Relaxed structures: Al3NP2

One point defect at a time was put into Al3NP2: Al vacancy (next to 1 N); Al vacancy (next to 4 P). The perfect cell has 48 atoms. Its lattice was held, and the atoms relaxed.

Al3NP2 (P63mc), relaxed in r2SCAN+D3(BJ)-ATM:
{"group": "P6_3mc", "cell": {"a": 3.603, "c": 17.827}, "sites": [["Al", "2b", "1/3", "2/3", 0.0187], ["Al", "2b", "1/3", "2/3", 0.3337], ["Al", "2b", "1/3", "2/3", 0.6503], ["N", "2b", "1/3", "2/3", 0.1242], ["P", "2b", "1/3", "2/3", 0.4658], ["P", "2b", "1/3", "2/3", 0.7823]]}

A neutral Al vacancy (next to 1 N) in Al3NP2 (P63mc), 48-atom cell, spin-polarized, relaxed in r2SCAN (doubtful: the result may have an error that comes from the set-up or the analysis):
{"group": "P3m1", "cell": {"a": 7.235, "c": 17.879}, "sites": [["Al", "1a", 0, 0, 0.3321], ["Al", "1a", 0, 0, 0.6504], ["Al", "1c", "2/3", "1/3", 0.1475], ["Al", "1c", "2/3", "1/3", 0.5193], ["Al", "1c", "2/3", "1/3", 0.8325], ["Al", "3d", 0.0004, 0.5002, 0.3335], ["Al", "3d", 0.001, 0.5005, 0.6505], ["Al", "3d", 0.1577, 0.3154, 0.1462], ["Al", "3d", 0.1659, 0.3319, 0.8378], ["Al", "3d", 0.1664, 0.3328, 0.5188], ["Al", "3d", 0.5006, 0.0013, 0.0178], ["N", "1a", 0, 0, 0.1351], ["N", "1c", "2/3", "1/3", 0.6246], ["N", "3d", 0.1667, 0.3333, 0.6241], ["N", "3d", 0.5038, 0.0077, 0.1224], ["P", "1a", 0, 0, 0.4651], ["P", "1a", 0, 0, 0.7822], ["P", "1c", "2/3", "1/3", 0.2815], ["P", "1c", "2/3", "1/3", 0.9627], ["P", "3d", 0.0031, 0.5016, 0.7828], ["P", "3d", 0.1522, 0.3044, 0.9689], ["P", "3d", 0.1675, 0.3351, 0.2808], ["P", "3d", 0.5001, 0.0003, 0.4659]]}

A neutral Al vacancy (next to 1 N) in Al3NP2 (P63mc), 48-atom cell, spin-polarized, relaxed in PBEsol (doubtful: the result may have an error that comes from the set-up or the analysis):
{"group": "P3m1", "cell": {"a": 7.219, "c": 17.881}, "sites": [["Al", "1a", 0, 0, 0.331], ["Al", "1a", 0, 0, 0.6502], ["Al", "1c", "2/3", "1/3", 0.1441], ["Al", "1c", "2/3", "1/3", 0.5205], ["Al", "1c", "2/3", "1/3", 0.8326], ["Al", "3d", 0, 0.5, 0.3336], ["Al", "3d", 0.0019, 0.5009, 0.6509], ["Al", "3d", 0.005, 0.5025, 0.0158], ["Al", "3d", 0.1569, 0.3138, 0.1435], ["Al", "3d", 0.1648, 0.3296, 0.8416], ["Al", "3d", 0.1663, 0.3325, 0.5192], ["N", "1a", 0, 0, 0.1349], ["N", "1c", "2/3", "1/3", 0.6262], ["N", "3d", 0.1667, 0.3334, 0.6248], ["N", "3d", 0.5033, 0.0065, 0.121], ["P", "1a", 0, 0, 0.4643], ["P", "1a", 0, 0, 0.782], ["P", "1c", "2/3", "1/3", 0.2794], ["P", "1c", "2/3", "1/3", 0.9624], ["P", "3d", 0.0064, 0.5032, 0.7836], ["P", "3d", 0.1392, 0.2785, 0.9721], ["P", "3d", 0.1682, 0.3363, 0.2791], ["P", "3d", 0.5004, 0.0009, 0.4659]]}

A neutral Al vacancy (next to 1 N) in Al3NP2 (P63mc), 48-atom cell, spin-polarized, relaxed in r2SCAN+D3(BJ)-ATM (doubtful: the result may have an error that comes from the set-up or the analysis):
{"group": "P3m1", "cell": {"a": 7.207, "c": 17.827}, "sites": [["Al", "1a", 0, 0, 0.3323], ["Al", "1a", 0, 0, 0.651], ["Al", "1c", "2/3", "1/3", 0.1469], ["Al", "1c", "2/3", "1/3", 0.5193], ["Al", "1c", "2/3", "1/3", 0.8328], ["Al", "3d", 0.0003, 0.5002, 0.3321], ["Al", "3d", 0.0015, 0.5008, 0.6521], ["Al", "3d", 0.0035, 0.5018, 0.0159], ["Al", "3d", 0.1651, 0.3302, 0.8389], ["Al", "3d", 0.1669, 0.3339, 0.5187], ["Al", "3d", 0.1672, 0.3343, 0.145], ["N", "1a", 0, 0, 0.1339], ["N", "1c", "2/3", "1/3", 0.6252], ["N", "3d", 0.0011, 0.5006, 0.1217], ["N", "3d", 0.1671, 0.3342, 0.6244], ["P", "1a", 0, 0, 0.4652], ["P", "1a", 0, 0, 0.7828], ["P", "1c", "2/3", "1/3", 0.28], ["P", "1c", "2/3", "1/3", 0.9642], ["P", "3d", 0.0038, 0.5019, 0.7848], ["P", "3d", 0.1469, 0.2938, 0.971], ["P", "3d", 0.1666, 0.3332, 0.2795], ["P", "3d", 0.5002, 0.0005, 0.4649]]}

A neutral Al vacancy (next to 4 P) in Al3NP2 (P63mc), 48-atom cell, spin-polarized, relaxed in r2SCAN:
{"group": "P3m1", "cell": {"a": 7.235, "c": 17.879}, "sites": [["Al", "1a", 0, 0, 0.0191], ["Al", "1a", 0, 0, 0.636], ["Al", "1c", "2/3", "1/3", 0.1498], ["Al", "1c", "2/3", "1/3", 0.5199], ["Al", "1c", "2/3", "1/3", 0.8351], ["Al", "3d", 0.0016, 0.5008, 0.0191], ["Al", "3d", 0.0027, 0.5014, 0.3314], ["Al", "3d", 0.0108, 0.5054, 0.6512], ["Al", "3d", 0.1637, 0.3274, 0.8326], ["Al", "3d", 0.166, 0.332, 0.1523], ["Al", "3d", 0.1698, 0.3395, 0.5207], ["N", "1a", 0, 0, 0.1235], ["N", "1c", "2/3", "1/3", 0.6244], ["N", "3d", 0.0006, 0.5003, 0.1241], ["N", "3d", 0.1767, 0.3534, 0.6253], ["P", "1a", 0, 0, 0.4784], ["P", "1a", 0, 0, 0.7743], ["P", "1c", "2/3", "1/3", 0.2812], ["P", "1c", "2/3", "1/3", 0.9668], ["P", "3d", 0.1511, 0.3022, 0.2841], ["P", "3d", 0.1662, 0.3323, 0.9647], ["P", "3d", 0.5002, 0.0005, 0.7834], ["P", "3d", 0.5004, 0.0008, 0.4636]]}

A neutral Al vacancy (next to 4 P) in Al3NP2 (P63mc), 48-atom cell, spin-polarized, relaxed in PBEsol:
{"group": "P3m1", "cell": {"a": 7.219, "c": 17.881}, "sites": [["Al", "1a", 0, 0, 0.0201], ["Al", "1a", 0, 0, 0.6418], ["Al", "1c", "2/3", "1/3", 0.1522], ["Al", "1c", "2/3", "1/3", 0.5171], ["Al", "1c", "2/3", "1/3", 0.8356], ["Al", "3d", 0.0019, 0.5009, 0.0214], ["Al", "3d", 0.0049, 0.5025, 0.6485], ["Al", "3d", 0.0123, 0.5062, 0.3288], ["Al", "3d", 0.1642, 0.3284, 0.5191], ["Al", "3d", 0.1652, 0.3304, 0.1553], ["Al", "3d", 0.1654, 0.3308, 0.8333], ["N", "1a", 0, 0, 0.1245], ["N", "1c", "2/3", "1/3", 0.6228], ["N", "3d", 0.0007, 0.5004, 0.1266], ["N", "3d", 0.1711, 0.3422, 0.6246], ["P", "1a", 0, 0, 0.4631], ["P", "1a", 0, 0, 0.7773], ["P", "1c", "2/3", "1/3", 0.2834], ["P", "1c", "2/3", "1/3", 0.9675], ["P", "3d", 0.0029, 0.5014, 0.4626], ["P", "3d", 0.1391, 0.2783, 0.2868], ["P", "3d", 0.1668, 0.3335, 0.9652], ["P", "3d", 0.5006, 0.0012, 0.7815]]}

A neutral Al vacancy (next to 4 P) in Al3NP2 (P63mc), 48-atom cell, spin-polarized, relaxed in r2SCAN+D3(BJ)-ATM:
{"group": "P3m1", "cell": {"a": 7.207, "c": 17.827}, "sites": [["Al", "1a", 0, 0, 0.0193], ["Al", "1a", 0, 0, 0.6386], ["Al", "1c", "2/3", "1/3", 0.1505], ["Al", "1c", "2/3", "1/3", 0.5191], ["Al", "1c", "2/3", "1/3", 0.8352], ["Al", "3d", 0.0016, 0.5008, 0.0197], ["Al", "3d", 0.0043, 0.5021, 0.3313], ["Al", "3d", 0.0079, 0.504, 0.6503], ["Al", "3d", 0.1643, 0.3287, 0.8329], ["Al", "3d", 0.1658, 0.3317, 0.1531], ["Al", "3d", 0.1672, 0.3344, 0.52], ["N", "1a", 0, 0, 0.1238], ["N", "1c", "2/3", "1/3", 0.624], ["N", "3d", 0.0006, 0.5003, 0.1248], ["N", "3d", 0.1741, 0.3481, 0.6251], ["P", "1a", 0, 0, 0.4716], ["P", "1a", 0, 0, 0.7755], ["P", "1c", "2/3", "1/3", 0.2818], ["P", "1c", "2/3", "1/3", 0.9669], ["P", "3d", 0.0004, 0.5002, 0.4638], ["P", "3d", 0.1487, 0.2973, 0.2849], ["P", "3d", 0.1664, 0.3327, 0.9648], ["P", "3d", 0.5003, 0.0006, 0.7827]]}
